Monoclinic PdPtB from first principles

This crystal was built from Pd2B (Pnnm) by making a 1 + 1 superlattice of Pd and Pt (100) planes, then rearranging the Pt and Pd atoms into a pattern of space group Cm.

Structure relaxed by r2SCAN in our DFT code. Also run on that structure: the hybrid HSE06 (our DFT code). Relaxed separately: PBEsol (our DFT code).

Computing times, on virtual CPUs of a shared AMD EPYC server
Method | k-points | One run
r2SCAN (our DFT code) | 6×6×6 | 2.6 min on 1 CPU
r2SCAN (VASP) | 6×6×6 | not given
PBEsol (our DFT code) | 6×6×6 | 2 min on 1 CPU
TM (VASP) | 6×6×6 | not given
r2SCAN+rVV10 (VASP) | 6×6×6 | not given
HISS (our DFT code) | 6×6×6 | 2.5 min on 8 CPUs
HSE06 (our DFT code) | 6×6×6 | 3.1 min on 8 CPUs
One run is the wall time to compute the 12-atom cell from scratch, at fixed geometry with those k-points, plus any analysis of its bands, orbitals and charges, which differs between methods.

HSE06 tends to make a metal's bands too wide and its moments too large, so a GGA is often nearer to measurement. The density of states is a broadened average over interpolated bands, and can be 20% or more from the value at the Fermi level itself. The k-mesh alone can make changes of about 3% in the density of states, so its trend here is hardly resolved.

The crystal is monoclinic, Cm (No. 8), with a = 8.993 Å, b = 6.431 Å, c = 6.993 Å, β = 129.9°. Its sites are B 4b (0.260, 0.245, 0.003), 2a (0.251, 0, 0.497), 2a (0.747, 0, 0.495); Pt 4b (0.054, 0.250, 0.340), 2a (0.218, 0, 0.166), 2a (0.294, 0, 0.833); Pd 4b (0.461, 0.252, 0.662), 2a (0.708, 0, 0.152), 2a (0.804, 0, 0.845).

Property | Method and value
Formation energy (eV/atom) | r2SCAN gives −0.306, PBEsol gives −0.289
Volume per atom (Å³) | r2SCAN gives 12.92, PBEsol gives 12.66
Bulk modulus (GPa) | PBEsol gives 222
Density of states within 0.4 eV of E_F (states/eV per atom) | r2SCAN gives 0.25, HSE06 gives 0.20, PBEsol gives 0.27
Shear modulus (GPa) | PBEsol gives 47
Debye temperature from elasticity (K) | PBEsol gives 270

It has no band gap in r2SCAN. It has none in HISS or HSE06 either.

At 0 K, PBEsol finds no imaginary vibration at the zone centre. In r2SCAN another ordering, of space group P2/m, lies 13 meV/atom lower.